Relaxed structures: CsSrBi

In CsSrBi, a fraction x of the Sr atoms was replaced by Ba. Every composition used one cell of 12 atoms with 4 of these sites, and the atoms and the lattice relaxed.

CsSrBi (P4/nmm), relaxed in BLYP (Quantum ESPRESSO):
{"group": "P4/nmm", "origin": 2, "cell": {"a": 5.912, "c": 9.296}, "sites": [["Bi", "2c", 0.25, 0.25, 0.1931], ["Cs", "2c", 0.25, 0.25, 0.6297], ["Sr", "2a", 0.25, 0.75, 0]]}

CsSrBi (P4/nmm), relaxed in r2SCAN+rVV10 (our DFT code):
{"group": "P4/nmm", "origin": 2, "cell": {"a": 5.741, "c": 8.948}, "sites": [["Bi", "2c", 0.25, 0.25, 0.1989], ["Cs", "2c", 0.25, 0.25, 0.6313], ["Sr", "2a", 0.25, 0.75, 0]]}

CsSrBi (P4/nmm), relaxed in PBE0+SOC (our DFT code):
{"group": "P4/nmm", "origin": 2, "cell": {"a": 5.789, "c": 9.06}, "sites": [["Bi", "2c", 0.25, 0.25, 0.1967], ["Cs", "2c", 0.25, 0.25, 0.6307], ["Sr", "2a", 0.25, 0.75, 0]]}

CsSrBi (P4/nmm), relaxed in optB88-vdW (CP2K):
{"group": "P4/nmm", "origin": 2, "cell": {"a": 5.793, "c": 9.158}, "sites": [["Bi", "2c", 0.25, 0.25, 0.1997], ["Cs", "2c", 0.25, 0.25, 0.6315], ["Sr", "2a", 0.25, 0.75, 0]]}

Cs4BaSr3Bi4 (I-42m), relaxed in PBEsol (our DFT code):
{"group": "I-42m", "cell": {"a": 8.167, "c": 17.8}, "sites": [["Ba", "2a", 0, 0, 0], ["Bi", "8i", 0.2444, 0.2444, 0.6008], ["Cs", "8i", 0.244, 0.244, 0.3158], ["Sr", "2b", 0, 0, 0.5], ["Sr", "4c", 0, 0.5, 0]]}

Cs4BaSr3Bi4 (I-42m), relaxed in r2SCAN (our DFT code):
{"group": "I-42m", "cell": {"a": 8.303, "c": 18.073}, "sites": [["Ba", "2a", 0, 0, 0], ["Bi", "8i", 0.244, 0.244, 0.5988], ["Cs", "8i", 0.2438, 0.2438, 0.315], ["Sr", "2b", 0, 0, 0.5], ["Sr", "4c", 0, 0.5, 0]]}

Cs4BaSr3Bi4 (I-42m), relaxed in PBE0+SOC (our DFT code):
{"group": "I-42m", "cell": {"a": 8.299, "c": 18.115}, "sites": [["Ba", "2a", 0, 0, 0], ["Bi", "8i", 0.2442, 0.2442, 0.5989], ["Cs", "8i", 0.241, 0.241, 0.3145], ["Sr", "2b", 0, 0, 0.5], ["Sr", "4c", 0, 0.5, 0]]}

Cs2BaSrBi2 (P-4m2), relaxed in HSE06 (our DFT code):
{"group": "P-4m2", "cell": {"a": 5.94, "c": 9.065}, "sites": [["Ba", "1a", 0, 0, 0], ["Bi", "2g", 0, 0.5, 0.8001], ["Cs", "2g", 0, 0.5, 0.371], ["Sr", "1b", 0.5, 0.5, 0]]}

Cs2BaSrBi2 (P-4m2), relaxed in PBEsol (our DFT code):
{"group": "P-4m2", "cell": {"a": 5.831, "c": 8.925}, "sites": [["Ba", "1a", 0, 0, 0], ["Bi", "2g", 0, 0.5, 0.7957], ["Cs", "2g", 0, 0.5, 0.3689], ["Sr", "1b", 0.5, 0.5, 0]]}

Cs2BaSrBi2 (P-4m2), relaxed in r2SCAN (our DFT code):
{"group": "P-4m2", "cell": {"a": 5.938, "c": 9.058}, "sites": [["Ba", "1a", 0, 0, 0], ["Bi", "2g", 0, 0.5, 0.8], ["Cs", "2g", 0, 0.5, 0.3705], ["Sr", "1b", 0.5, 0.5, 0]]}

Cs2BaSrBi2 (P-4m2), relaxed in BLYP (Quantum ESPRESSO):
{"group": "P-4m2", "cell": {"a": 6.072, "c": 9.322}, "sites": [["Ba", "1a", 0, 0, 0], ["Bi", "2g", 0, 0.5, 0.8034], ["Cs", "2g", 0, 0.5, 0.3743], ["Sr", "1b", 0.5, 0.5, 0]]}

Cs2BaSrBi2 (P-4m2), relaxed in r2SCAN+rVV10 (our DFT code):
{"group": "P-4m2", "cell": {"a": 5.873, "c": 8.973}, "sites": [["Ba", "1a", 0, 0, 0], ["Bi", "2g", 0, 0.5, 0.7965], ["Cs", "2g", 0, 0.5, 0.3691], ["Sr", "1b", 0.5, 0.5, 0]]}

Cs2BaSrBi2 (P-4m2), relaxed in PBE0+SOC (our DFT code):
{"group": "P-4m2", "cell": {"a": 5.934, "c": 9.082}, "sites": [["Ba", "1a", 0, 0, 0], ["Bi", "2g", 0, 0.5, 0.8001], ["Cs", "2g", 0, 0.5, 0.3719], ["Sr", "1b", 0.5, 0.5, 0]]}

Cs2BaSrBi2 (P-4m2), relaxed in optB88-vdW (CP2K):
{"group": "P-4m2", "cell": {"a": 5.923, "c": 9.193}, "sites": [["Ba", "1a", 0, 0, 0], ["Bi", "2g", 0, 0.5, 0.7948], ["Cs", "2g", 0, 0.5, 0.3684], ["Sr", "1b", 0.5, 0.5, 0]]}

Cs4Ba3SrBi4 (I-42m), relaxed in PBEsol (our DFT code):
{"group": "I-42m", "cell": {"a": 8.33, "c": 17.87}, "sites": [["Ba", "2a", 0, 0, 0], ["Ba", "4c", 0, 0.5, 0], ["Bi", "8i", 0.2439, 0.2439, 0.3973], ["Cs", "8i", 0.2409, 0.2409, 0.6852], ["Sr", "2b", 0, 0, 0.5]]}

Cs4Ba3SrBi4 (I-42m), relaxed in r2SCAN (our DFT code):
{"group": "I-42m", "cell": {"a": 8.499, "c": 18.116}, "sites": [["Ba", "2a", 0, 0, 0], ["Ba", "4c", 0, 0.5, 0], ["Bi", "8i", 0.2436, 0.2436, 0.3997], ["Cs", "8i", 0.2398, 0.2398, 0.6861], ["Sr", "2b", 0, 0, 0.5]]}

Cs4Ba3SrBi4 (I-42m), relaxed in PBE0+SOC (our DFT code):
{"group": "I-42m", "cell": {"a": 8.51, "c": 18.135}, "sites": [["Ba", "2a", 0, 0, 0], ["Ba", "4c", 0, 0.5, 0], ["Bi", "8i", 0.2436, 0.2436, 0.4003], ["Cs", "8i", 0.2347, 0.2347, 0.6874], ["Sr", "2b", 0, 0, 0.5]]}

CsBaBi (P4/nmm), relaxed in HSE06 (our DFT code):
{"group": "P4/nmm", "origin": 2, "cell": {"a": 6.076, "c": 9.084}, "sites": [["Ba", "2a", 0.25, 0.75, 0], ["Bi", "2c", 0.25, 0.25, 0.2016], ["Cs", "2c", 0.25, 0.25, 0.6254]]}

CsBaBi (P4/nmm), relaxed in PBEsol (our DFT code):
{"group": "P4/nmm", "origin": 2, "cell": {"a": 5.932, "c": 8.973}, "sites": [["Ba", "2a", 0.25, 0.75, 0], ["Bi", "2c", 0.25, 0.25, 0.2078], ["Cs", "2c", 0.25, 0.25, 0.6287]]}

CsBaBi (P4/nmm), relaxed in r2SCAN (our DFT code):
{"group": "P4/nmm", "origin": 2, "cell": {"a": 6.067, "c": 9.084}, "sites": [["Ba", "2a", 0.25, 0.75, 0], ["Bi", "2c", 0.25, 0.25, 0.2027], ["Cs", "2c", 0.25, 0.25, 0.627]]}

CsBaBi (P4/nmm), relaxed in r2SCAN+rVV10 (our DFT code):
{"group": "P4/nmm", "origin": 2, "cell": {"a": 5.985, "c": 9.008}, "sites": [["Ba", "2a", 0.25, 0.75, 0], ["Bi", "2c", 0.25, 0.25, 0.2071], ["Cs", "2c", 0.25, 0.25, 0.6294]]}

CsBaBi (P4/nmm), relaxed in PBE0+SOC (our DFT code):
{"group": "P4/nmm", "origin": 2, "cell": {"a": 6.078, "c": 9.089}, "sites": [["Ba", "2a", 0.25, 0.75, 0], ["Bi", "2c", 0.25, 0.25, 0.201], ["Cs", "2c", 0.25, 0.25, 0.6242]]}

CsBaBi (P4/nmm), relaxed in optB88-vdW (CP2K):
{"group": "P4/nmm", "origin": 2, "cell": {"a": 6.049, "c": 9.218}, "sites": [["Ba", "2a", 0.25, 0.75, 0], ["Bi", "2c", 0.25, 0.25, 0.2086], ["Cs", "2c", 0.25, 0.25, 0.6303]]}
